Relaxed structures: Al3B2As5

One point defect at a time was put into Al3B2As5: B vacancy; As vacancy (next to 1 B). The perfect cell has 30 atoms. Its lattice was held, and the atoms relaxed.

A neutral B vacancy in Al3B2As5 (Cm), 30-atom cell, relaxed in r2SCAN:
29
Lattice="3.7258 0 -5.4369 -7.4516 0 -5.4369 1.8629 9.3538 -2.7184" pbc="T T T"
Al -3.751 5.6 -10.825
As -3.763 0.023 -9.661
As -3.742 3.473 -9.59
As -3.752 7.471 -9.263
As 0.008 7.505 -9.298
Al -1.813 0.036 -8.163
Al -1.711 3.701 -8.244
Al 1.787 3.745 -8.212
Al -5.626 0.011 -8.083
Al -5.61 3.74 -8.065
B -1.857 7.544 -8.134
B -5.601 7.605 -8.09
B 1.869 7.6 -8.133
As -1.879 9.33 -7.089
As -1.851 5.82 -6.969
As 1.865 5.862 -6.957
As -5.6 5.887 -6.891
As -1.639 1.904 -6.596
As 1.851 1.888 -6.587
As -5.789 1.872 -6.529
B 0.074 1.782 -5.413
B 3.655 1.78 -5.395
Al -3.698 5.613 -5.407
Al 0.006 5.63 -5.424
As -3.668 3.387 -4.448
As -0.01 0.009 -4.266
As 0.009 3.5 -4.207
As -0.002 7.507 -3.85
Al -1.923 0.017 -2.747

A neutral B vacancy in Al3B2As5 (Cm), 30-atom cell, relaxed in PBEsol:
29
Lattice="3.7062 0 -5.4325 -7.4078 0 -5.4294 1.8531 9.332 -2.7163" pbc="T T T"
Al -3.727 5.57 -10.803
As -3.745 0.019 -9.654
As -3.693 3.441 -9.57
As 0.008 7.487 -9.287
As -3.737 7.449 -9.244
Al -1.612 3.703 -8.265
Al 1.728 3.751 -8.198
Al -1.781 0.042 -8.149
B -1.852 7.546 -8.137
B -5.57 7.591 -8.081
B 1.849 7.593 -8.12
Al -5.559 3.727 -8.026
As -1.832 5.823 -6.987
As -5.555 5.887 -6.875
As 1.851 5.866 -6.949
As -1.639 1.936 -6.581
As 1.833 1.899 -6.559
As -5.719 1.852 -6.483
B 0.068 1.781 -5.392
B 3.638 1.766 -5.386
Al -3.649 5.561 -5.38
Al -0.003 5.614 -5.399
As -3.601 3.249 -4.554
As -3.741 0.048 -4.445
As -0.04 0.015 -4.263
As 0.005 3.477 -4.18
As -0.012 7.499 -3.829
Al -1.964 0.032 -2.739
Al 1.798 0.009 -2.643

A neutral As vacancy (next to 1 B) in Al3B2As5 (Cm), 30-atom cell, spin-polarized, relaxed in r2SCAN:
29
Lattice="3.7258 0 -5.4369 -7.4516 0 -5.4369 1.8629 9.3538 -2.7184" pbc="T T T"
Al -3.712 9.344 -10.881
B -3.699 1.8 -10.84
As -3.721 0.017 -9.724
As -3.54 3.499 -9.622
As -3.721 7.48 -9.302
As 0.011 7.505 -9.278
Al -1.375 3.792 -8.292
Al -1.878 0.014 -8.155
Al 1.395 3.768 -8.221
B -5.577 7.591 -8.134
B -1.866 7.552 -8.136
B 1.849 7.598 -8.082
As -1.888 5.825 -6.936
As 1.83 5.847 -6.926
As -5.546 5.87 -6.92
As -5.547 1.908 -6.579
As -1.854 1.94 -6.584
As 1.812 1.956 -6.543
B -3.704 1.459 -5.724
Al 3.737 5.598 -5.463
B -0.033 1.777 -5.36
Al -0.039 5.636 -5.401
Al -3.718 5.514 -5.32
As -3.712 0.006 -4.272
As -0.025 0.017 -4.222
As -0.181 3.5 -4.147
As -0.023 7.501 -3.818
Al 1.886 3.77 -2.759
Al -1.869 0.047 -2.651

A neutral As vacancy (next to 1 B) in Al3B2As5 (Cm), 30-atom cell, spin-polarized, relaxed in PBEsol:
29
Lattice="3.7062 0 -5.4325 -7.4078 0 -5.4294 1.8531 9.332 -2.7163" pbc="T T T"
B -3.677 1.799 -10.843
As -3.702 0.028 -9.727
As -3.526 3.478 -9.614
As -3.701 7.465 -9.278
As 0.011 7.479 -9.253
Al -1.372 3.774 -8.303
Al 1.389 3.765 -8.258
Al -5.539 0.006 -8.144
Al -1.867 0.015 -8.144
B -1.859 7.534 -8.123
B -5.537 7.582 -8.118
B 1.845 7.587 -8.082
As -1.835 9.326 -6.994
As -1.89 5.8 -6.934
As 1.823 5.837 -6.946
As -5.499 5.874 -6.892
As -5.519 1.921 -6.551
As -1.833 1.941 -6.569
As 1.8 1.964 -6.539
B -3.68 1.465 -5.702
Al 3.71 5.583 -5.453
B -0.026 1.771 -5.37
Al -0.033 5.615 -5.402
Al -3.686 5.453 -5.263
As -0.021 0.019 -4.233
As -0.173 3.476 -4.156
As -0.012 7.476 -3.8
Al 1.87 3.777 -2.742
Al -1.858 0.044 -2.649
